Relaxed structures: Cd2AsI

In Cd2AsI, every I atom was replaced by Cl or Br. Each began in the structure of Cd2AsI, and the atoms and the lattice relaxed within its symmetry.

Cd2AsI (P-6m2), unstable to distortion according to a learned potential, relaxed in PBEsol (Quantum ESPRESSO):
{"group": "P-6m2", "cell": {"a": 4.105, "c": 7.215}, "sites": [["As", "1b", 0, 0, 0.5], ["Cd", "2h", "1/3", "2/3", 0.2976], ["I", "1e", "2/3", "1/3", 0]]}

Cd2AsI (P-6m2), unstable to distortion according to a learned potential, relaxed in LDA (CP2K):
{"group": "P-6m2", "cell": {"a": 4.075, "c": 7.166}, "sites": [["As", "1b", 0, 0, 0.5], ["Cd", "2h", "1/3", "2/3", 0.2975], ["I", "1e", "2/3", "1/3", 0]]}

Cd2AsCl (P-6m2), unstable to distortion according to a learned potential, relaxed in PBEsol (Quantum ESPRESSO):
{"group": "P-6m2", "cell": {"a": 4.011, "c": 6.732}, "sites": [["As", "1b", 0, 0, 0.5], ["Cd", "2h", "1/3", "2/3", 0.2808], ["Cl", "1e", "2/3", "1/3", 0]]}

Cd2AsCl (P-6m2), unstable to distortion according to a learned potential, relaxed in LDA (CP2K):
{"group": "P-6m2", "cell": {"a": 3.969, "c": 6.672}, "sites": [["As", "1b", 0, 0, 0.5], ["Cd", "2h", "1/3", "2/3", 0.2791], ["Cl", "1e", "2/3", "1/3", 0]]}

Cd2AsBr (P-6m2), unstable to distortion according to a learned potential, relaxed in PBEsol (Quantum ESPRESSO):
{"group": "P-6m2", "cell": {"a": 4.046, "c": 6.939}, "sites": [["As", "1b", 0, 0, 0.5], ["Br", "1e", "2/3", "1/3", 0], ["Cd", "2h", "1/3", "2/3", 0.2881]]}

Cd2AsBr (P-6m2), unstable to distortion according to a learned potential, relaxed in LDA (CP2K):
{"group": "P-6m2", "cell": {"a": 4.007, "c": 6.888}, "sites": [["As", "1b", 0, 0, 0.5], ["Br", "1e", "2/3", "1/3", 0], ["Cd", "2h", "1/3", "2/3", 0.2874]]}

Cd2AsBr (P-6m2), held on the lattice of Cd2AsI, relaxed in r2SCAN (VASP):
{"group": "P-6m2", "cell": {"a": 4.166, "c": 7.304}, "sites": [["As", "1b", 0, 0, 0.5], ["Br", "1e", "2/3", "1/3", 0], ["Cd", "2h", "1/3", "2/3", 0.2983]]}

Cd2AsBr (P-6m2), held on the lattice of Cd2AsI, relaxed in PBEsol (Quantum ESPRESSO):
{"group": "P-6m2", "cell": {"a": 4.105, "c": 7.215}, "sites": [["As", "1b", 0, 0, 0.5], ["Br", "1e", "2/3", "1/3", 0], ["Cd", "2h", "1/3", "2/3", 0.2931]]}

Cd2AsBr (P-6m2), held on the lattice of Cd2AsI, relaxed in LDA (CP2K):
{"group": "P-6m2", "cell": {"a": 4.075, "c": 7.166}, "sites": [["As", "1b", 0, 0, 0.5], ["Br", "1e", "2/3", "1/3", 0], ["Cd", "2h", "1/3", "2/3", 0.2922]]}
